Relaxed structures: PtPdNi2Si4

In PtPdNi2Si4, every Pt atom was replaced by Ru, Ag or Ir. Each began in the structure of PtPdNi2Si4, and the atoms and the lattice relaxed within its symmetry.

PtPdNi2Si4 (Pm), relaxed in PBEsol (VASP):
{"group": "Pm", "cell": {"a": 5.339, "b": 3.462, "c": 5.777, "beta": 90.03}, "sites": [["Ni", "1a", 0.005, 0, 0.192], ["Ni", "1b", 0.4948, 0.5, 0.6931], ["Pd", "1b", 0.9895, 0.5, 0.8156], ["Pt", "1a", 0.5096, 0, 0.3143], ["Si", "1a", 0.18, 0, 0.5813], ["Si", "1a", 0.6695, 0, 0.9116], ["Si", "1b", 0.3211, 0.5, 0.0787], ["Si", "1b", 0.8305, 0.5, 0.4134]]}
